Relaxed structures: KLi2AuO2

A uniaxial stress strained KLi2AuO2 along [110]. Positive strain is tensile. Indices refer to the conventional cell of the ordered crystal (I4mm). The atoms and the rest of the lattice relaxed, so that the only stress is the imposed one.

KLi2AuO2 (I4mm), +0.5% uniaxial strain along [110], relaxed in PBE (ABINIT):
{"group": "Fmm2", "cell": {"a": 5.556, "b": 5.58, "c": 11.591}, "sites": [["Au", "4a", 0, 0, 0.0121], ["K", "4a", 0, 0, 0.4074], ["Li", "8b", 0.25, 0.25, 0.2286], ["O", "4a", 0, 0, 0.1862], ["O", "4a", 0, 0, 0.8321]]}

KLi2AuO2 (I4mm), +1% uniaxial strain along [110], relaxed in PBE (ABINIT):
{"group": "Fmm2", "cell": {"a": 5.56, "b": 5.608, "c": 11.569}, "sites": [["Au", "4a", 0, 0, 0.0119], ["K", "4a", 0, 0, 0.4078], ["Li", "8b", 0.25, 0.25, 0.2286], ["O", "4a", 0, 0, 0.1863], ["O", "4a", 0, 0, 0.8317]]}

KLi2AuO2 (I4mm), +1.5% uniaxial strain along [110], relaxed in PBE (ABINIT):
{"group": "Fmm2", "cell": {"a": 5.564, "b": 5.636, "c": 11.546}, "sites": [["Au", "4a", 0, 0, 0.0118], ["K", "4a", 0, 0, 0.4083], ["Li", "8b", 0.25, 0.25, 0.2286], ["O", "4a", 0, 0, 0.1865], ["O", "4a", 0, 0, 0.8313]]}

KLi2AuO2 (I4mm), +1.5% uniaxial strain along [110], other dimensions held, relaxed in PBE (ABINIT):
{"group": "Fmm2", "cell": {"a": 5.553, "b": 5.636, "c": 11.614}, "sites": [["Au", "4a", 0, 0, 0.0121], ["K", "4a", 0, 0, 0.4075], ["Li", "8b", 0.25, 0.25, 0.2285], ["O", "4a", 0, 0, 0.1861], ["O", "4a", 0, 0, 0.8324]]}
